Relaxed structures: Cd4SSeTe2

In Cd4SSeTe2, every Cd atom was replaced by Zn or Hg. Each began in the structure of Cd4SSeTe2, and the atoms and the lattice relaxed within its symmetry.

Cd4SSeTe2 (P-42m), relaxed in r2SCAN (our DFT code):
{"group": "P-42m", "cell": {"a": 6.294, "c": 6.255}, "sites": [["Cd", "4n", 0.2562, 0.2562, 0.7739], ["S", "1d", 0.5, 0.5, 0], ["Se", "1a", 0, 0, 0], ["Te", "2f", 0, 0.5, 0.5]]}

Cd4SSeTe2 (P-42m), relaxed in PBEsol+D3 (SIESTA):
{"group": "P-42m", "cell": {"a": 6.202, "c": 6.119}, "sites": [["Cd", "4n", 0.2568, 0.2568, 0.7748], ["S", "1d", 0.5, 0.5, 0], ["Se", "1a", 0, 0, 0], ["Te", "2f", 0, 0.5, 0.5]]}

Zn4SSeTe2 (P-42m), relaxed in r2SCAN (our DFT code):
{"group": "P-42m", "cell": {"a": 5.836, "c": 5.802}, "sites": [["S", "1d", 0.5, 0.5, 0], ["Se", "1a", 0, 0, 0], ["Te", "2f", 0, 0.5, 0.5], ["Zn", "4n", 0.2568, 0.2568, 0.7749]]}

Zn4SSeTe2 (P-42m), relaxed in PBEsol+D3 (SIESTA):
{"group": "P-42m", "cell": {"a": 5.799, "c": 5.744}, "sites": [["S", "1d", 0.5, 0.5, 0], ["Se", "1a", 0, 0, 0], ["Te", "2f", 0, 0.5, 0.5], ["Zn", "4n", 0.258, 0.258, 0.7782]]}

Hg4SSeTe2 (P-42m), relaxed in PBEsol+D3 (SIESTA):
{"group": "P-42m", "cell": {"a": 6.242, "c": 6.163}, "sites": [["Hg", "4n", 0.2573, 0.2573, 0.7746], ["S", "1d", 0.5, 0.5, 0], ["Se", "1a", 0, 0, 0], ["Te", "2f", 0, 0.5, 0.5]]}

Hg4SSeTe2 (P-42m), held on the lattice of Cd4SSeTe2, relaxed in r2SCAN (our DFT code):
{"group": "P-42m", "cell": {"a": 6.294, "c": 6.255}, "sites": [["Hg", "4n", 0.2563, 0.2563, 0.7718], ["S", "1d", 0.5, 0.5, 0], ["Se", "1a", 0, 0, 0], ["Te", "2f", 0, 0.5, 0.5]]}

Hg4SSeTe2 (P-42m), held on the lattice of Cd4SSeTe2, relaxed in PBEsol (our DFT code):
{"group": "P-42m", "cell": {"a": 6.229, "c": 6.203}, "sites": [["Hg", "4n", 0.2565, 0.2565, 0.7721], ["S", "1d", 0.5, 0.5, 0], ["Se", "1a", 0, 0, 0], ["Te", "2f", 0, 0.5, 0.5]]}

Hg4SSeTe2 (P-42m), held on the lattice of Cd4SSeTe2, relaxed in PBEsol+D3 (SIESTA):
{"group": "P-42m", "cell": {"a": 6.202, "c": 6.12}, "sites": [["Hg", "4n", 0.2573, 0.2573, 0.775], ["S", "1d", 0.5, 0.5, 0], ["Se", "1a", 0, 0, 0], ["Te", "2f", 0, 0.5, 0.5]]}
